Relaxed structures from a DFT study of Se on As's site in BAs (F-43m)

They can include metastable forms and reference structures, such as a clean host or a free molecule. Learned potentials proposed many of the starting structures, and made any amorphous part.

A periodic cell (As26B27Se, charge +1), relaxed in r2SCAN:
54
Lattice="-7.1767 0 7.1767 0 7.1767 7.1767 -7.1767 7.1767 0" pbc="T T T"
B -2.394 0.005 2.391
B -4.782 2.393 2.394
B -0.025 2.422 2.419
B -7.171 4.78 2.391
B -2.389 4.786 2.409
B -4.755 7.15 2.418
As -3.588 3.586 3.585
As -5.989 5.974 3.593
As -8.377 8.365 3.592
B -2.391 2.404 4.791
B -9.566 4.786 4.782
B -4.771 4.784 4.791
B -0.008 4.788 4.79
B -7.171 7.181 4.792
B -2.387 7.168 4.791
B -4.785 9.567 4.791
As -5.993 3.597 5.97
As -8.372 5.982 5.971
As -3.586 5.984 5.982
As -10.756 8.361 5.97
As -5.978 8.375 5.981
As -8.368 10.765 5.982
B -4.763 2.413 7.155
B -7.174 4.795 7.179
B -2.389 4.786 7.174
B -9.559 7.179 7.179
B -4.782 7.179 7.18
B -0.015 7.158 7.157
B -7.173 9.569 7.181
B -2.397 9.57 7.178
B -4.781 11.954 7.179
As -8.379 3.6 8.354
As -10.753 5.973 8.354
As -5.979 5.987 8.368
Se -13.155 8.373 8.378
As -8.366 8.373 8.368
As -3.589 8.375 8.368
As -10.758 10.771 8.38
As -5.976 10.762 8.368
As -8.374 13.154 8.38
B -4.785 4.792 9.568
B -7.174 7.179 9.571
B -9.562 9.567 9.568
As -8.366 5.986 10.761
As -10.755 8.384 10.769
As -5.978 8.374 10.756
As -13.143 10.775 10.769
As -8.372 10.767 10.758
As -10.761 13.158 10.757
B -4.782 7.179 11.954
B -7.173 9.57 11.954
As -8.375 8.388 13.147
As -10.761 10.767 13.148
As -13.139 13.152 13.147

A periodic cell (As26B27Se, charge -1), relaxed in r2SCAN:
54
Lattice="-7.1767 0 7.1767 0 7.1767 7.1767 -7.1767 7.1767 0" pbc="T T T"
B -2.387 2.397 0.011
B -4.777 4.789 0.012
B -4.774 2.402 2.406
B -7.18 4.788 2.411
B -9.563 7.175 2.411
B -4.755 7.167 2.43
B -7.189 9.589 2.43
As -3.582 3.594 3.587
As -5.983 5.991 3.584
As -8.361 8.37 3.584
B -7.17 2.396 4.819
B -9.561 4.792 4.796
B -4.773 4.796 4.79
B -11.951 7.187 4.819
B -7.171 7.182 4.801
B -9.557 9.578 4.791
As -5.967 3.604 5.983
As -8.36 5.992 5.979
As -3.577 5.983 5.982
As -10.747 8.387 5.982
As -5.973 8.38 5.985
As -8.367 10.778 5.981
B -4.681 2.491 7.172
B -7.167 4.794 7.189
B -0.08 7.101 7.181
B -9.558 7.188 7.187
B -4.772 7.181 7.19
B -7.173 9.579 7.19
B -9.561 11.968 7.198
Se -13.149 8.382 8.347
As -8.363 3.596 8.357
As -10.756 5.989 8.356
As -5.966 5.989 8.379
As -8.363 8.387 8.379
As -3.581 8.373 8.378
As -10.74 10.79 8.382
As -5.98 10.772 8.378
As -8.38 13.148 8.382
B -9.56 4.792 9.581
B -7.17 7.184 9.585
B -9.558 9.586 9.588
B -11.941 11.973 9.588
As -8.362 5.99 10.765
As -10.76 8.39 10.76
As -5.972 8.381 10.778
As -13.138 10.769 10.76
As -8.36 10.77 10.773
As -10.76 13.168 10.773
B -9.564 7.181 11.968
B -11.95 9.578 11.976
B -14.348 11.966 11.968
As -8.373 8.375 13.16
As -10.761 10.769 13.155
As -13.154 13.158 13.162

A periodic cell (As26B27Se, atomic moments summing to 0.4 μB), relaxed in r2SCAN:
54
Lattice="-7.1767 0 7.1767 0 7.1767 7.1767 -7.1767 7.1767 0" pbc="T T T"
B -2.394 2.392 0.002
B -4.783 4.781 0.002
B -4.782 2.393 2.395
B -0.02 2.413 2.419
B -7.178 4.782 2.396
B -2.389 4.786 2.402
B -9.569 7.175 2.396
B -4.759 7.158 2.419
As -3.588 3.587 3.582
As -5.989 5.98 3.583
As -8.372 8.364 3.583
B -7.174 2.392 4.794
B -2.389 2.4 4.787
B -9.566 4.786 4.785
B -4.775 4.786 4.786
B -0.003 4.785 4.786
B -11.958 7.18 4.794
B -7.173 7.179 4.79
B -2.39 7.172 4.786
B -4.782 9.569 4.79
As -5.981 3.597 5.974
As -8.368 5.984 5.971
As -3.584 5.98 5.977
As -10.755 8.372 5.973
As -5.978 8.374 5.978
As -8.371 10.769 5.977
B -4.723 2.451 7.168
B -7.173 4.791 7.179
B -0.056 7.122 7.168
B -9.561 7.181 7.179
B -4.78 7.177 7.18
B -7.176 9.572 7.18
B -9.566 11.963 7.183
As -8.374 3.594 8.352
As -10.758 5.978 8.352
As -5.975 5.984 8.369
Se -13.155 8.374 8.356
As -8.368 8.377 8.369
As -3.587 8.371 8.369
As -10.75 10.779 8.374
As -5.981 10.764 8.369
As -8.382 13.146 8.374
B -7.174 7.179 9.572
B -9.563 9.574 9.573
B -11.954 11.967 9.573
As -8.367 5.985 10.759
As -10.761 8.385 10.759
As -5.978 8.374 10.764
As -13.143 10.769 10.759
As -8.369 10.766 10.761
As -10.762 13.159 10.761
As -10.764 10.765 13.148
As -8.378 8.377 13.15
As -13.151 13.152 13.151

A periodic cell (As63B64Se, atomic moments summing to 0.4 μB), relaxed in r2SCAN:
128
Lattice="-9.5689 0 9.5689 0 9.5689 9.5689 -9.5689 9.5689 0" pbc="T T T"
B -4.785 2.391 2.395
B -0.054 2.411 2.45
B -7.175 4.783 2.393
B -2.393 4.782 2.396
B -4.789 7.18 2.393
B -7.155 9.542 2.417
B -11.963 9.566 2.397
As -3.588 3.589 3.592
As -5.98 5.985 3.59
As -8.386 8.375 3.593
As -10.779 10.761 3.606
B -7.173 2.39 4.783
B -4.786 4.781 4.784
B -0.003 4.782 4.783
B -11.961 7.177 4.785
B -7.173 7.178 4.782
B -2.391 7.176 4.784
B -9.574 9.565 4.788
B -4.786 9.565 4.782
B -11.965 11.957 4.789
B -7.178 11.959 4.788
As -5.979 3.588 5.984
As -8.376 5.985 5.979
As -3.589 5.982 5.979
As -10.767 8.375 5.984
As -5.979 8.375 5.98
As -13.158 10.77 5.98
As -8.377 10.766 5.983
As -10.767 13.158 5.98
B -7.172 4.784 7.175
B -14.352 7.176 7.174
B -9.571 7.175 7.178
B -4.784 7.175 7.176
B -0.001 7.179 7.18
B -11.961 9.568 7.176
B -7.177 9.566 7.176
B -2.392 9.564 7.177
B -14.351 11.956 7.173
B -9.572 11.96 7.176
B -4.785 11.96 7.177
B -11.96 14.351 7.176
B -7.178 14.354 7.178
As -8.373 3.593 8.364
As -10.764 5.978 8.374
As -5.98 5.982 8.372
As -13.155 8.374 8.371
As -8.374 8.374 8.373
As -3.588 8.375 8.374
As -15.535 10.761 8.36
As -10.765 10.767 8.372
As -5.982 10.767 8.373
As -13.158 13.157 8.37
As -8.374 13.158 8.372
As -10.764 15.552 8.373
B -7.101 2.429 9.505
B -0.038 9.524 9.542
B -9.568 4.776 9.569
B -4.782 4.785 9.565
B -11.959 7.174 9.567
B -7.174 7.175 9.566
B -2.392 7.174 9.565
B -14.35 9.567 9.563
B -9.571 9.566 9.568
B -4.787 9.567 9.57
B -11.96 11.96 9.565
B -7.176 11.961 9.569
B -2.393 11.958 9.57
B -9.569 14.352 9.568
B -4.786 14.352 9.568
B -7.176 16.742 9.566
As -10.772 3.592 10.765
As -13.16 5.985 10.764
As -8.372 5.982 10.765
As -15.549 8.379 10.75
As -10.765 8.373 10.766
As -5.982 8.374 10.766
Se -17.947 10.777 10.763
As -13.156 10.767 10.762
As -8.374 10.767 10.765
As -3.591 10.766 10.769
As -15.534 13.167 10.767
As -10.763 13.158 10.763
As -5.98 13.159 10.766
As -13.157 15.553 10.768
As -8.373 15.551 10.767
As -10.773 17.936 10.777
B -9.571 7.172 11.963
B -4.787 7.175 11.962
B -11.962 9.566 11.96
B -7.177 9.568 11.962
B -14.349 11.96 11.959
B -9.569 11.96 11.961
B -16.744 14.347 11.961
B -11.958 14.352 11.959
B -9.57 16.741 11.962
As -10.767 5.98 13.159
As -13.16 8.374 13.158
As -8.374 8.373 13.156
As -15.547 10.781 13.16
As -10.764 10.765 13.156
As -5.98 10.767 13.157
As -17.941 13.159 13.165
As -13.156 13.162 13.157
As -8.371 13.158 13.157
As -15.549 15.55 13.158
As -10.766 15.552 13.158
As -13.16 17.942 13.159
B -7.176 7.174 14.351
B -9.568 9.566 14.352
B -4.784 9.567 14.352
B -11.96 11.959 14.351
B -14.354 14.351 14.352
B -9.568 14.352 14.35
As -13.158 10.771 15.549
As -8.369 10.766 15.548
As -10.765 13.16 15.548
As -13.157 15.552 15.548
As -15.546 17.942 15.546
As -10.764 8.375 15.552
As -15.55 13.16 15.551
As -17.942 15.553 15.55
B -9.568 11.958 16.742
B -11.96 14.351 16.744
B -16.739 19.134 16.74
As -10.768 10.775 17.939
As -13.156 13.159 17.942
As -15.548 15.554 17.941
As -17.933 17.946 17.942

A periodic cell (As63B64Se, charge +1), relaxed in r2SCAN:
128
Lattice="-9.5689 0 9.5689 0 9.5689 9.5689 -9.5689 9.5689 0" pbc="T T T"
B -4.785 4.784 0.003
B -4.787 2.393 2.392
B -0.028 2.418 2.42
B -2.394 4.787 2.402
B -4.783 7.176 2.4
B -7.152 9.543 2.418
As -3.593 3.588 3.588
As -5.982 5.978 3.586
As -8.383 8.364 3.596
As -10.775 10.755 3.597
B -4.786 0.003 4.783
B -2.396 2.401 4.788
B -9.566 4.783 4.784
B -4.785 4.787 4.785
B -0.009 4.787 4.787
B -7.169 7.176 4.787
B -2.393 7.178 4.786
B -9.569 9.569 4.79
B -4.783 9.561 4.786
B -7.178 11.961 4.789
As -5.981 3.587 5.977
As -8.373 5.98 5.98
As -3.588 5.981 5.98
As -10.766 8.369 5.982
As -5.982 8.374 5.985
As -13.157 10.763 5.981
As -8.373 10.765 5.982
As -10.765 13.156 5.985
B -4.782 2.401 7.175
B -11.961 4.784 7.176
B -7.167 4.788 7.175
B -2.393 4.787 7.176
B -14.353 7.175 7.176
B -9.566 7.177 7.178
B -4.783 7.178 7.176
B -0.008 7.175 7.175
B -11.959 9.57 7.177
B -7.178 9.57 7.178
B -2.394 9.562 7.175
B -9.568 11.961 7.178
B -4.785 11.959 7.177
B -7.179 14.352 7.177
As -8.382 3.597 8.363
As -10.767 5.982 8.37
As -5.981 5.986 8.373
As -13.153 8.369 8.369
As -8.373 8.373 8.373
As -3.591 8.374 8.374
As -15.54 10.753 8.363
As -10.764 10.764 8.373
As -5.981 10.764 8.373
As -13.151 13.156 8.373
As -8.373 13.155 8.373
As -10.763 15.546 8.374
B -7.147 2.42 9.54
B -0.028 9.541 9.542
B -9.569 4.789 9.569
B -4.781 4.787 9.559
B -11.96 7.176 9.571
B -7.178 7.179 9.569
B -2.395 7.174 9.561
B -14.346 9.568 9.567
B -9.568 9.569 9.569
B -4.786 9.57 9.57
B -11.959 11.96 9.569
B -7.177 11.961 9.569
B -2.398 11.961 9.57
B -9.569 14.351 9.569
B -7.177 16.739 9.568
As -10.773 3.597 10.756
As -13.157 5.981 10.765
As -8.373 5.983 10.764
As -15.542 8.365 10.753
As -10.765 8.373 10.764
As -5.981 8.374 10.764
Se -17.942 10.768 10.761
As -13.154 10.764 10.763
As -8.372 10.765 10.764
As -3.592 10.766 10.765
As -15.54 13.166 10.774
As -10.763 13.155 10.765
As -5.982 13.156 10.765
As -13.157 15.549 10.767
As -8.373 15.546 10.764
As -10.774 17.933 10.775
B -7.177 4.79 11.96
B -9.568 7.179 11.96
B -4.786 7.177 11.958
B -11.959 9.57 11.96
B -7.178 9.57 11.96
B -2.4 9.569 11.961
B -14.348 11.961 11.96
B -9.568 11.96 11.96
B -11.96 14.352 11.958
B -7.177 14.352 11.96
B -9.57 16.739 11.961
As -10.764 5.986 13.157
As -13.152 8.374 13.155
As -8.373 8.374 13.156
As -15.542 10.774 13.164
As -10.764 10.764 13.156
As -5.982 10.765 13.155
As -17.933 13.166 13.165
As -13.154 13.159 13.159
As -8.372 13.156 13.155
As -10.768 15.544 13.16
As -15.547 15.552 13.159
As -13.161 17.938 13.159
B -7.18 7.177 14.352
B -9.568 9.57 14.351
B -11.96 11.958 14.352
B -7.177 11.961 14.351
B -14.354 14.353 14.353
B -11.962 16.745 14.353
As -10.763 8.374 15.546
As -13.157 10.765 15.549
As -8.372 10.765 15.546
As -10.768 13.159 15.546
As -13.157 15.548 15.548
As -15.547 17.937 15.545
As -15.547 13.159 15.552
As -17.941 15.55 15.55
B -7.176 9.568 16.738
B -9.569 11.961 16.739
As -10.772 10.776 17.934
As -13.16 13.158 17.939
As -15.547 15.545 17.939
As -17.931 17.934 17.933

A periodic cell (As26B27Se, charge +1), relaxed in HSE06:
54
Lattice="-7.1767 0 7.1767 0 7.1767 7.1767 -7.1767 7.1767 0" pbc="T T T"
B -2.394 0.005 2.391
B -4.782 2.393 2.394
B -0.025 2.422 2.419
B -7.171 4.78 2.391
B -2.389 4.786 2.409
B -4.755 7.15 2.418
As -3.588 3.586 3.585
As -5.989 5.974 3.593
As -8.377 8.365 3.592
B -2.391 2.404 4.791
B -9.566 4.786 4.782
B -4.771 4.784 4.791
B -0.008 4.788 4.79
B -7.171 7.181 4.792
B -2.387 7.168 4.791
B -4.785 9.567 4.791
As -5.993 3.597 5.97
As -8.372 5.982 5.971
As -3.586 5.984 5.982
As -10.756 8.361 5.97
As -5.978 8.375 5.981
As -8.368 10.765 5.982
B -4.763 2.413 7.155
B -7.174 4.795 7.179
B -2.389 4.786 7.174
B -9.559 7.179 7.179
B -4.782 7.179 7.18
B -0.015 7.158 7.157
B -7.173 9.569 7.181
B -2.397 9.57 7.178
B -4.781 11.954 7.179
As -8.379 3.6 8.354
As -10.753 5.973 8.354
As -5.979 5.987 8.368
Se -13.155 8.373 8.378
As -8.366 8.373 8.368
As -3.589 8.375 8.368
As -10.758 10.771 8.38
As -5.976 10.762 8.368
As -8.374 13.154 8.38
B -4.785 4.792 9.568
B -7.174 7.179 9.571
B -9.562 9.567 9.568
As -8.366 5.986 10.761
As -10.755 8.384 10.769
As -5.978 8.374 10.756
As -13.143 10.775 10.769
As -8.372 10.767 10.758
As -10.761 13.158 10.757
B -4.782 7.179 11.954
B -7.173 9.57 11.954
As -8.375 8.388 13.147
As -10.761 10.767 13.148
As -13.139 13.152 13.147

A periodic cell (As26B27Se, net moment 1 μB), relaxed in HSE06:
54
Lattice="-7.1767 0 7.1767 0 7.1767 7.1767 -7.1767 7.1767 0" pbc="T T T"
B -4.785 4.782 0.002
B -4.782 2.393 2.396
B -0.016 2.41 2.414
B -2.389 4.786 2.401
B -9.568 7.171 2.397
B -4.763 7.162 2.414
As -3.588 3.588 3.584
As -5.989 5.981 3.578
As -8.37 8.364 3.578
B -7.174 2.391 4.8
B -2.385 2.398 4.785
B -9.566 4.786 4.785
B -4.777 4.79 4.785
B -0.002 4.782 4.785
B -11.958 7.181 4.8
B -7.173 7.179 4.789
B -2.394 7.173 4.785
B -4.782 9.569 4.789
As -5.975 3.597 5.976
As -8.368 5.983 5.973
As -3.583 5.978 5.979
As -10.754 8.378 5.975
As -5.978 8.374 5.978
As -8.373 10.77 5.979
B -4.714 2.458 7.17
B -7.17 4.79 7.179
B -0.064 7.114 7.17
B -9.562 7.182 7.179
B -4.78 7.177 7.179
B -7.176 9.572 7.179
B -2.394 9.566 7.179
B -9.566 11.963 7.186
Se -13.155 8.374 8.345
As -8.372 3.592 8.353
As -10.76 5.98 8.353
As -5.973 5.983 8.37
As -8.369 8.38 8.37
As -3.586 8.369 8.371
As -10.748 10.781 8.371
As -5.983 10.766 8.371
As -8.384 13.144 8.371
B -7.173 7.179 9.572
B -9.564 9.577 9.573
B -11.951 11.966 9.573
B -7.182 11.96 9.573
As -8.368 5.984 10.76
As -10.762 8.385 10.755
As -5.978 8.374 10.767
As -13.143 10.767 10.755
As -8.368 10.764 10.763
As -10.765 13.161 10.763
As -10.764 10.765 13.149
As -8.378 8.371 13.152
As -13.157 13.152 13.153

A periodic cell (As26B27Se, charge -1), relaxed in HSE06:
54
Lattice="-7.1767 0 7.1767 0 7.1767 7.1767 -7.1767 7.1767 0" pbc="T T T"
B -2.387 2.397 0.011
B -4.777 4.789 0.012
B -4.774 2.402 2.406
B -7.18 4.788 2.411
B -9.563 7.175 2.411
B -4.755 7.167 2.43
B -7.189 9.589 2.43
As -3.582 3.594 3.587
As -5.983 5.991 3.584
As -8.361 8.37 3.584
B -7.17 2.396 4.819
B -9.561 4.792 4.796
B -4.773 4.796 4.79
B -11.951 7.187 4.819
B -7.171 7.182 4.801
B -9.557 9.578 4.791
As -5.967 3.604 5.983
As -8.36 5.992 5.979
As -3.577 5.983 5.982
As -10.747 8.387 5.982
As -5.973 8.38 5.985
As -8.367 10.778 5.981
B -4.681 2.491 7.172
B -7.167 4.794 7.189
B -0.08 7.101 7.181
B -9.558 7.188 7.187
B -4.772 7.181 7.19
B -7.173 9.579 7.19
B -9.561 11.968 7.198
Se -13.149 8.382 8.347
As -8.363 3.596 8.357
As -10.756 5.989 8.356
As -5.966 5.989 8.379
As -8.363 8.387 8.379
As -3.581 8.373 8.378
As -10.74 10.79 8.382
As -5.98 10.772 8.378
As -8.38 13.148 8.382
B -9.56 4.792 9.581
B -7.17 7.184 9.585
B -9.558 9.586 9.588
B -11.941 11.973 9.588
As -8.362 5.99 10.765
As -10.76 8.39 10.76
As -5.972 8.381 10.778
As -13.138 10.769 10.76
As -8.36 10.77 10.773
As -10.76 13.168 10.773
B -9.564 7.181 11.968
B -11.95 9.578 11.976
B -14.348 11.966 11.968
As -8.373 8.375 13.16
As -10.761 10.769 13.155
As -13.154 13.158 13.162

A periodic cell (As26B27Se, charge +1), relaxed in DD-RSH-CAM:
54
Lattice="-7.1767 0 7.1767 0 7.1767 7.1767 -7.1767 7.1767 0" pbc="T T T"
B -2.394 0.005 2.391
B -4.782 2.393 2.394
B -0.025 2.422 2.419
B -7.171 4.78 2.391
B -2.389 4.786 2.409
B -4.755 7.15 2.418
As -3.588 3.586 3.585
As -5.989 5.974 3.593
As -8.377 8.365 3.592
B -2.391 2.404 4.791
B -9.566 4.786 4.782
B -4.771 4.784 4.791
B -0.008 4.788 4.79
B -7.171 7.181 4.792
B -2.387 7.168 4.791
B -4.785 9.567 4.791
As -5.993 3.597 5.97
As -8.372 5.982 5.971
As -3.586 5.984 5.982
As -10.756 8.361 5.97
As -5.978 8.375 5.981
As -8.368 10.765 5.982
B -4.763 2.413 7.155
B -7.174 4.795 7.179
B -2.389 4.786 7.174
B -9.559 7.179 7.179
B -4.782 7.179 7.18
B -0.015 7.158 7.157
B -7.173 9.569 7.181
B -2.397 9.57 7.178
B -4.781 11.954 7.179
As -8.379 3.6 8.354
As -10.753 5.973 8.354
As -5.979 5.987 8.368
Se -13.155 8.373 8.378
As -8.366 8.373 8.368
As -3.589 8.375 8.368
As -10.758 10.771 8.38
As -5.976 10.762 8.368
As -8.374 13.154 8.38
B -4.785 4.792 9.568
B -7.174 7.179 9.571
B -9.562 9.567 9.568
As -8.366 5.986 10.761
As -10.755 8.384 10.769
As -5.978 8.374 10.756
As -13.143 10.775 10.769
As -8.372 10.767 10.758
As -10.761 13.158 10.757
B -4.782 7.179 11.954
B -7.173 9.57 11.954
As -8.375 8.388 13.147
As -10.761 10.767 13.148
As -13.139 13.152 13.147

A periodic cell (As26B27Se, net moment 1 μB), relaxed in DD-RSH-CAM:
54
Lattice="-7.1767 0 7.1767 0 7.1767 7.1767 -7.1767 7.1767 0" pbc="T T T"
B -2.394 2.392 0.002
B -4.783 4.781 0.002
B -4.782 2.393 2.395
B -0.02 2.413 2.419
B -7.178 4.782 2.396
B -2.389 4.786 2.402
B -9.569 7.175 2.396
B -4.759 7.158 2.419
As -3.588 3.587 3.582
As -5.989 5.98 3.583
As -8.372 8.364 3.583
B -7.174 2.392 4.794
B -2.389 2.4 4.787
B -9.566 4.786 4.785
B -4.775 4.786 4.786
B -0.003 4.785 4.786
B -11.958 7.18 4.794
B -7.173 7.179 4.79
B -2.39 7.172 4.786
B -4.782 9.569 4.79
As -5.981 3.597 5.974
As -8.368 5.984 5.971
As -3.584 5.98 5.977
As -10.755 8.372 5.973
As -5.978 8.374 5.978
As -8.371 10.769 5.977
B -4.723 2.451 7.168
B -7.173 4.791 7.179
B -0.056 7.122 7.168
B -9.561 7.181 7.179
B -4.78 7.177 7.18
B -7.176 9.572 7.18
B -9.566 11.963 7.183
As -8.374 3.594 8.352
As -10.758 5.978 8.352
As -5.975 5.984 8.369
Se -13.155 8.374 8.356
As -8.368 8.377 8.369
As -3.587 8.371 8.369
As -10.75 10.779 8.374
As -5.981 10.764 8.369
As -8.382 13.146 8.374
B -7.174 7.179 9.572
B -9.563 9.574 9.573
B -11.954 11.967 9.573
As -8.367 5.985 10.759
As -10.761 8.385 10.759
As -5.978 8.374 10.764
As -13.143 10.769 10.759
As -8.369 10.766 10.761
As -10.762 13.159 10.761
As -10.764 10.765 13.148
As -8.378 8.377 13.15
As -13.151 13.152 13.151

A periodic cell (As26B27Se, charge -1), relaxed in DD-RSH-CAM:
54
Lattice="-7.1767 0 7.1767 0 7.1767 7.1767 -7.1767 7.1767 0" pbc="T T T"
B -2.387 2.397 0.011
B -4.777 4.789 0.012
B -4.774 2.402 2.406
B -7.18 4.788 2.411
B -9.563 7.175 2.411
B -4.755 7.167 2.43
B -7.189 9.589 2.43
As -3.582 3.594 3.587
As -5.983 5.991 3.584
As -8.361 8.37 3.584
B -7.17 2.396 4.819
B -9.561 4.792 4.796
B -4.773 4.796 4.79
B -11.951 7.187 4.819
B -7.171 7.182 4.801
B -9.557 9.578 4.791
As -5.967 3.604 5.983
As -8.36 5.992 5.979
As -3.577 5.983 5.982
As -10.747 8.387 5.982
As -5.973 8.38 5.985
As -8.367 10.778 5.981
B -4.681 2.491 7.172
B -7.167 4.794 7.189
B -0.08 7.101 7.181
B -9.558 7.188 7.187
B -4.772 7.181 7.19
B -7.173 9.579 7.19
B -9.561 11.968 7.198
Se -13.149 8.382 8.347
As -8.363 3.596 8.357
As -10.756 5.989 8.356
As -5.966 5.989 8.379
As -8.363 8.387 8.379
As -3.581 8.373 8.378
As -10.74 10.79 8.382
As -5.98 10.772 8.378
As -8.38 13.148 8.382
B -9.56 4.792 9.581
B -7.17 7.184 9.585
B -9.558 9.586 9.588
B -11.941 11.973 9.588
As -8.362 5.99 10.765
As -10.76 8.39 10.76
As -5.972 8.381 10.778
As -13.138 10.769 10.76
As -8.36 10.77 10.773
As -10.76 13.168 10.773
B -9.564 7.181 11.968
B -11.95 9.578 11.976
B -14.348 11.966 11.968
As -8.373 8.375 13.16
As -10.761 10.769 13.155
As -13.154 13.158 13.162
